Crystal record: Ca2FeNi3P4 (P-4m2)

This crystal was modelled from Ca2CoNi3P4 (P-4m2) by replacing Co by Fe.

Structure relaxed by PBEsol in our DFT code. Also run on that structure: r2SCAN (VASP). Relaxed separately: the machine-learned potential PET-OMat-S.

Computing times, on virtual CPUs of a shared Intel Xeon server
Method | k-points | One run
PBEsol (our DFT code) | 8×8×4 | 2.1 min on 4 CPUs
r2SCAN (VASP) | 8×8×4 | not given
HSE06 (our DFT code) | 8×8×4 | 4.4 min on 16 CPUs
PET-OMat-S | n/a | under 1 s on 1 CPU
PBEsol+DMFT (w2dynamics) | 10×10×4 | not given
One run is the wall time to compute the 10-atom cell from scratch, at fixed geometry with those k-points, plus any analysis of its bands, orbitals and charges, which differs between methods. DMFT's k-points and times are for primitive cells, which can have fewer atoms, and one run covers its bands and all the iterations of its loop.

The formation energy's elemental references include orthorhombic P. The density of states is a broadened average over interpolated bands, and can be 20% or more from the value at the Fermi level itself. Bulk Ca2FeNi3P4 was computed with parallel spins. At its relaxed geometry under PBEsol, the lower of two antiparallel starts ends about 45 meV per magnetic atom lower, so the moment, gap and stability given are not the ground state's.

The crystal is tetragonal (P-4m2). Its primitive cell in fractional coordinates:
a, b, c = 3.891, 3.891, 9.23 Å; α, β, γ = 90°, 90°, 90°
P 0.5 0.5 0.5
P 0 0 0.5
P 0 0.5 0.8705
P 0.5 0 0.1295
Ca 0 0.5 0.2549
Ca 0.5 0 0.7451
Fe 0 0 0
Ni 0.5 0.5 0
Ni 0 0.5 0.6214
Ni 0.5 0 0.3786

At 0 K, PET-OMat-S finds no imaginary vibration in a supercell of 40 atoms.

Property | PBEsol | PET-OMat-S | r2SCAN
Formation energy (eV/atom) | −0.873 | −0.794 | n/a
Spin moment per atom (μB) | 0.15 | n/a | 0.25
Volume per atom (Å³) | 13.97 | 14.53 | n/a
Bulk modulus (GPa) | n/a | 112 | n/a
Density of states at E_F (states/eV per atom) | 0.58 | n/a | 0.44

It has no band gap in PBEsol. Dynamical mean-field theory (PBEsol+DMFT in w2dynamics; U = 6.6 eV and J = 0.82 eV on Fe d; U = 8.5 eV and J = 0.93 eV on Ni d; a static U of 2 eV on P p) describes the paramagnet at 600 K. Such results depend on U and J, and some true Mott insulators stay metals. The paramagnet is a metal whose quasiparticles are damped, so its mass enhancement is rough. It has a mass enhancement of 1.7 and unscreened d moments of up to 1.0 μB.